Relaxed structures: MgZn3O4

In MgZn3O4, one O atom in 16 (next to 1 Mg and 3 Zn) was replaced by N or P. All runs used one cell of 32 atoms, in which the atoms and the lattice relaxed.

MgZn3O4 (Pmm2), relaxed in r2SCAN+D4 (VASP):
{"group": "Pmm2", "cell": {"a": 3.223, "b": 6.433, "c": 4.53}, "sites": [["Mg", "1d", 0.5, 0.5, 0.4958], ["O", "1a", 0, 0, 0.2507], ["O", "1b", 0, 0.5, 0.2536], ["O", "2h", 0.5, 0.253, 0.7481], ["Zn", "1c", 0.5, 0, 0.5044], ["Zn", "2g", 0, 0.2505, 0.9997]]}

N substituting for O (next to 1 Mg and 3 Zn) in MgZn3O4 (Pmm2), 1 in 16, spin-polarized, relaxed in PBE (VASP):
32
Lattice="0 6.5705 4.608 0 -6.5341 4.5565 6.5853 0.0182 4.5823" pbc="T T T"
O 0.001 -0.012 1.151
Zn 1.646 0.014 2.349
O 1.646 -1.69 3.416
N 1.646 1.583 3.497
Zn 3.302 1.682 4.541
Zn 0.022 -4.894 4.577
Zn 0.003 -1.624 4.567
Zn 3.29 -1.624 4.567
O 3.298 0.029 5.715
O 0.008 -3.255 5.751
O 3.285 -3.255 5.751
O 3.309 3.299 5.759
Mg 4.941 -3.244 6.846
Mg 1.646 3.286 6.838
Mg 1.646 -3.207 6.857
Zn 1.646 0.046 6.874
Zn 4.944 0.042 6.888
Mg 4.937 3.308 6.872
O 4.98 -4.863 7.995
O 1.646 -1.601 8.005
O 4.94 -1.623 8.001
O 1.646 1.685 8.012
O 4.898 1.69 8.021
O 4.938 4.929 8.027
Zn 6.576 1.7 9.124
Zn 3.296 -1.602 9.158
Zn 3.271 1.676 9.185
Zn 6.581 4.95 9.184
O 3.291 0.025 10.315
O 6.58 0.048 10.298
O 6.569 3.317 10.341
Zn 4.934 0.06 11.47

P substituting for O (next to 1 Mg and 3 Zn) in MgZn3O4 (Pmm2), 1 in 16, spin-polarized, relaxed in PBE (VASP):
32
Lattice="0 6.6447 4.694 0 -6.5853 4.6099 6.6596 0.0297 4.6519" pbc="T T T"
Zn 1.665 -0.186 2.185
O 1.665 -1.764 3.468
P 1.665 1.578 3.573
Zn 3.346 -1.586 4.584
Zn 0.058 -4.934 4.65
Zn 3.568 1.727 4.782
O 3.35 -3.243 5.781
O 6.615 -0.024 5.762
O 3.364 0 5.857
O 3.388 3.378 5.921
Mg 1.665 -2.94 6.739
Mg 1.665 3.297 6.947
Mg 4.961 -3.248 6.978
Zn 1.665 0.112 6.973
Zn 5.029 0.053 7.021
Mg 5.029 3.367 7.02
O 5.106 -4.896 8.107
O 4.989 -1.622 8.12
O 1.665 -1.549 8.126
O 1.665 1.715 8.147
O 4.884 1.719 8.149
O 5 4.993 8.162
Zn 6.643 -1.556 9.236
Zn 3.343 -1.636 9.27
Zn 3.272 1.711 9.344
Zn 6.647 4.979 9.312
Zn 6.421 1.757 9.434
O 6.639 -3.213 10.433
O 3.375 0.006 10.413
O 6.626 0.029 10.509
O 6.601 3.408 10.573
Zn 4.961 0.082 11.673

P substituting for O (next to 1 Mg and 3 Zn) in MgZn3O4 (Pmm2), 1 in 16, spin-polarized, relaxed in r2SCAN+D4 (VASP):
32
Lattice="0 6.5325 4.6313 0 -6.4648 4.5351 6.5561 0.0338 4.5832" pbc="T T T"
Zn 1.639 -0.181 2.117
O 1.639 -1.716 3.407
P 1.639 1.535 3.533
Zn 3.292 -1.545 4.508
Zn 0.056 -4.835 4.574
Zn 3.519 1.695 4.729
O 3.299 -3.176 5.685
O 6.504 -0.017 5.668
O 3.311 -0.004 5.781
O 3.339 3.326 5.841
Mg 1.639 -2.884 6.631
Mg 1.639 3.248 6.847
Mg 4.879 -3.182 6.874
Zn 1.639 0.111 6.876
Zn 4.951 0.065 6.917
Mg 4.955 3.317 6.922
O 5.025 -4.804 7.986
O 4.913 -1.583 8
O 1.639 -1.523 8.013
O 1.639 1.69 8.031
O 4.809 1.695 8.034
O 4.922 4.916 8.048
Zn 3.295 -1.599 9.129
Zn 6.542 -1.511 9.092
Zn 3.222 1.698 9.206
Zn 6.539 4.9 9.177
Zn 6.316 1.729 9.312
O 6.535 -3.142 10.268
O 3.33 0.017 10.252
O 6.523 0.03 10.364
O 6.495 3.359 10.424
Zn 4.883 0.098 11.5
